Relaxed structures: Fe4PdNi5

One point defect at a time was put into Fe4PdNi5: Fe vacancy (next to 3 Fe, 8 Ni and 1 Pd); Ni vacancy (site 2 of 3). The perfect cell has 40 atoms. Its lattice was held, and the atoms relaxed.

Fe4PdNi5 (Pmmm), spin-polarized, relaxed in r2SCAN:
{"group": "Pmmm", "cell": {"a": 2.565, "b": 3.506, "c": 12.829}, "sites": [["Fe", "2q", 0, 0, 0.0957], ["Fe", "2q", 0, 0, 0.294], ["Ni", "1f", 0.5, 0.5, 0], ["Ni", "2t", 0.5, 0.5, 0.1951], ["Ni", "2t", 0.5, 0.5, 0.3883], ["Pd", "1c", 0, 0, 0.5]]}

A neutral Fe vacancy (next to 3 Fe, 8 Ni and 1 Pd) in Fe4PdNi5 (Pmmm), 40-atom cell, spin-polarized, relaxed in r2SCAN:
{"group": "Fmm2", "cell": {"a": 7.011, "b": 10.259, "c": 25.658}, "sites": [["Fe", "4a", 0, 0, 0.0571], ["Fe", "4a", 0, 0, 0.3513], ["Fe", "4a", 0, 0, 0.4515], ["Fe", "4a", 0, 0, 0.5467], ["Fe", "4a", 0, 0, 0.6469], ["Fe", "4a", 0, 0, 0.851], ["Fe", "4a", 0, 0, 0.9519], ["Fe", "8c", 0, 0.2343, 0.1478], ["Fe", "8c", 0, 0.2443, 0.4522], ["Fe", "8c", 0, 0.247, 0.5489], ["Fe", "8c", 0, 0.2498, 0.8526], ["Ni", "16e", 0.2424, 0.1238, 0.0006], ["Ni", "16e", 0.2439, 0.1251, 0.6933], ["Ni", "16e", 0.2447, 0.1252, 0.5982], ["Ni", "16e", 0.247, 0.1246, 0.9023], ["Ni", "16e", 0.2485, 0.1252, 0.3053], ["Pd", "4a", 0, 0, 0.2458], ["Pd", "4a", 0, 0, 0.7501], ["Pd", "8c", 0, 0.249, 0.2496]]}

A neutral Fe vacancy (next to 3 Fe, 8 Ni and 1 Pd) in Fe4PdNi5 (Pmmm), 40-atom cell, spin-polarized, relaxed in PBEsol:
{"group": "Fmm2", "cell": {"a": 6.987, "b": 10.103, "c": 25.428}, "sites": [["Fe", "4a", 0, 0, 0.0519], ["Fe", "4a", 0, 0, 0.3515], ["Fe", "4a", 0, 0, 0.4516], ["Fe", "4a", 0, 0, 0.5476], ["Fe", "4a", 0, 0, 0.6468], ["Fe", "4a", 0, 0, 0.8541], ["Fe", "4a", 0, 0, 0.9522], ["Fe", "8c", 0, 0.238, 0.1475], ["Fe", "8c", 0, 0.2494, 0.8533], ["Fe", "8c", 0, 0.2497, 0.452], ["Fe", "8c", 0, 0.2498, 0.549], ["Ni", "16e", 0.2468, 0.1247, 0.5977], ["Ni", "16e", 0.2468, 0.124, 0.693], ["Ni", "16e", 0.2491, 0.1248, 0.0003], ["Ni", "16e", 0.2493, 0.1249, 0.4027], ["Ni", "16e", 0.2496, 0.1254, 0.3057], ["Pd", "4a", 0, 0, 0.2469], ["Pd", "4a", 0, 0, 0.7503], ["Pd", "8c", 0, 0.2495, 0.2494]]}

A neutral Ni vacancy (site 2 of 3) in Fe4PdNi5 (Pmmm), 40-atom cell, spin-polarized, relaxed in r2SCAN:
{"group": "Fmm2", "cell": {"a": 7.011, "b": 10.259, "c": 25.658}, "sites": [["Fe", "16e", 0.2433, 0.1241, 0.9236], ["Fe", "16e", 0.2442, 0.1247, 0.0217], ["Fe", "16e", 0.2496, 0.1249, 0.3273], ["Fe", "16e", 0.2498, 0.125, 0.2279], ["Ni", "4a", 0, 0, 0.0689], ["Ni", "4a", 0, 0, 0.1808], ["Ni", "4a", 0, 0, 0.2776], ["Ni", "4a", 0, 0, 0.3758], ["Ni", "4a", 0, 0, 0.4725], ["Ni", "4a", 0, 0, 0.5683], ["Ni", "4a", 0, 0, 0.6807], ["Ni", "4a", 0, 0, 0.7775], ["Ni", "4a", 0, 0, 0.8747], ["Ni", "8c", 0, 0.2457, 0.4725], ["Ni", "8c", 0, 0.2492, 0.5686], ["Ni", "8c", 0, 0.2494, 0.3754], ["Ni", "8c", 0, 0.2499, 0.7776], ["Ni", "8c", 0, 0.2499, 0.6808], ["Pd", "16e", 0.2499, 0.125, 0.6247]]}

A neutral Ni vacancy (site 2 of 3) in Fe4PdNi5 (Pmmm), 40-atom cell, spin-polarized, relaxed in PBEsol:
{"group": "Fmm2", "cell": {"a": 6.987, "b": 10.103, "c": 25.428}, "sites": [["Fe", "16e", 0.2434, 0.1239, 0.9238], ["Fe", "16e", 0.2437, 0.1243, 0.0211], ["Fe", "16e", 0.2497, 0.125, 0.3271], ["Fe", "16e", 0.2499, 0.1251, 0.7283], ["Ni", "4a", 0, 0, 0.0689], ["Ni", "4a", 0, 0, 0.1811], ["Ni", "4a", 0, 0, 0.2779], ["Ni", "4a", 0, 0, 0.3757], ["Ni", "4a", 0, 0, 0.4722], ["Ni", "4a", 0, 0, 0.5679], ["Ni", "4a", 0, 0, 0.6809], ["Ni", "4a", 0, 0, 0.7776], ["Ni", "4a", 0, 0, 0.8745], ["Ni", "8c", 0, 0.2453, 0.4723], ["Ni", "8c", 0, 0.2491, 0.5682], ["Ni", "8c", 0, 0.2493, 0.3755], ["Ni", "8c", 0, 0.2499, 0.278], ["Ni", "8c", 0, 0.25, 0.6811], ["Pd", "16e", 0.2498, 0.125, 0.6247]]}
